Relaxed structures: TiTa2Ge3Si3

Films of TiTa2Ge3Si3 with (001) faces were cut to different thicknesses. Each has the bulk's composition, and bare surfaces. Indices refer to the conventional cell of the ordered crystal (C2). On the hexagonal axes of the simpler crystal in which Ti and Ta aren't told apart, (001) is of the type {0001}. The in-plane lattice was held at the bulk's, and all atoms relaxed.

The (001) surface of TiTa2Ge3Si3 (C2), 6.7 Å film, relaxed in r2SCAN (VASP):
9
Lattice="4.8523 0.0003 0 -2.4147 4.1953 0 0 0 17.4505" pbc="T T F"
Ge -1.246 3.568 6.324
Si 1.275 1.989 6.436
Ta 3.65 0.73 6.625
Ti 1.217 0.682 8.725
Si -1.151 2.112 8.725
Ge 1.16 3.442 8.725
Ta 2.48 2.762 10.825
Si 2.376 0.077 11.014
Ge 0.061 1.299 11.127

The (001) surface of TiTa2Ge3Si3 (C2), 6.7 Å film, relaxed in PBEsol (GPAW):
9
Lattice="4.8301 0 0 -2.4039 4.1765 0 0 0 17.4505" pbc="T T F"
Ge -1.225 3.531 6.348
Si 1.239 2.027 6.46
Ta 3.618 0.726 6.617
Ti 1.224 0.686 8.725
Si -1.148 2.101 8.725
Ge 1.167 3.434 8.725
Ta 2.46 2.736 10.833
Si 2.39 0.026 10.991
Ge 0.05 1.317 11.102

The (001) surface of TiTa2Ge3Si3 (C2), 13.3 Å film, relaxed in r2SCAN (VASP):
18
Lattice="4.8523 0.0003 0 -2.4147 4.1953 0 0 0 24.1075" pbc="T T F"
Ge -1.275 3.578 6.316
Si 1.316 2.007 6.435
Ta 3.651 0.733 6.591
Ti 1.241 0.684 8.727
Si -1.132 2.128 8.698
Ge 1.153 3.44 8.695
Ge 0.009 1.387 10.912
Ta 2.437 2.749 10.946
Si 0.01 4.14 10.93
Ta 3.625 0.686 13.161
Si 1.194 2.083 13.177
Ge -1.187 3.466 13.196
Ti 1.238 0.689 15.381
Si -1.119 2.106 15.41
Ge 1.163 3.424 15.413
Ta 2.491 2.748 17.517
Si 2.42 0.089 17.672
Ge 0.063 1.255 17.792

The (001) surface of TiTa2Ge3Si3 (C2), 13.3 Å film, relaxed in PBEsol (GPAW):
18
Lattice="4.8301 0 0 -2.4039 4.1765 0 0 0 24.1075" pbc="T T F"
Ge -1.233 3.536 6.339
Si 1.275 2.027 6.458
Ta 3.633 0.725 6.587
Ti 1.232 0.681 8.722
Si -1.142 2.118 8.698
Ge 1.16 3.432 8.703
Ge 0.011 1.379 10.909
Ta 2.427 2.74 10.948
Si 0.007 4.128 10.929
Ta 3.611 0.681 13.16
Si 1.192 2.068 13.179
Ge -1.183 3.452 13.198
Ti 1.231 0.683 15.385
Si -1.123 2.084 15.409
Ge 1.17 3.415 15.405
Ta 2.475 2.737 17.521
Si 2.416 0.043 17.65
Ge 0.058 1.293 17.768

The (001) surface of TiTa2Ge3Si3 (C2), 20.0 Å film, relaxed in r2SCAN (VASP):
27
Lattice="4.8523 0.0003 0 -2.4147 4.1953 0 0 0 30.7645" pbc="T T F"
Ge -1.257 3.578 6.334
Si 1.307 2.006 6.451
Ta 3.657 0.736 6.601
Ti 1.243 0.684 8.742
Si -1.129 2.138 8.698
Ge 1.157 3.437 8.696
Ge 0.009 1.393 10.915
Ta 2.439 2.753 10.948
Si 0.018 4.141 10.929
Ta 3.63 0.687 13.16
Si 1.189 2.075 13.169
Ge -1.173 3.474 13.182
Ti 1.245 0.68 15.382
Si -1.136 2.102 15.382
Ge 1.167 3.428 15.382
Ge 0.032 1.382 17.583
Ta 2.448 2.739 17.605
Si 0.008 4.127 17.595
Ta 3.638 0.672 19.816
Si 1.206 2.076 19.836
Ge -1.174 3.449 19.849
Ti 1.248 0.677 22.023
Si -1.102 2.09 22.066
Ge 1.17 3.415 22.069
Ta 2.504 2.738 24.163
Si 2.423 0.067 24.313
Ge 0.08 1.257 24.431

The (001) surface of TiTa2Ge3Si3 (C2), 20.0 Å film, relaxed in PBEsol (GPAW):
27
Lattice="4.8301 0 0 -2.4039 4.1765 0 0 0 30.7645" pbc="T T F"
Ge -1.225 3.54 6.337
Si 1.275 2.024 6.458
Ta 3.637 0.727 6.584
Ti 1.235 0.68 8.724
Si -1.14 2.123 8.69
Ge 1.164 3.43 8.693
Ge 0.011 1.382 10.903
Ta 2.429 2.743 10.943
Si 0.015 4.13 10.92
Ta 3.617 0.682 13.155
Si 1.189 2.062 13.169
Ge -1.17 3.461 13.18
Ti 1.238 0.676 15.382
Si -1.143 2.086 15.382
Ge 1.173 3.419 15.382
Ge 0.032 1.372 17.585
Ta 2.438 2.73 17.61
Si 0.008 4.115 17.596
Ta 3.623 0.668 19.822
Si 1.205 2.06 19.844
Ge -1.172 3.438 19.862
Ti 1.24 0.672 22.041
Si -1.11 2.07 22.075
Ge 1.178 3.406 22.071
Ta 2.487 2.725 24.18
Si 2.422 0.031 24.307
Ge 0.073 1.285 24.428
